Relaxed structures: PbAs2Nb2O9

In PbAs2Nb2O9, every Nb atom was replaced by Sb or Ta. Each began in the structure of PbAs2Nb2O9, and the atoms and the lattice relaxed within its symmetry.

PbAs2Nb2O9 (I4/mmm), unstable to distortion according to a learned potential, relaxed in PBE (VASP):
{"group": "I4/mmm", "cell": {"a": 4.086, "c": 21.62}, "sites": [["As", "4e", 0, 0, 0.2309], ["Nb", "4e", 0, 0, 0.4052], ["O", "2b", 0, 0, 0.5], ["O", "4d", 0, 0.5, 0.25], ["O", "4e", 0, 0, 0.3179], ["O", "8g", 0, 0.5, 0.0874], ["Pb", "2a", 0, 0, 0]]}
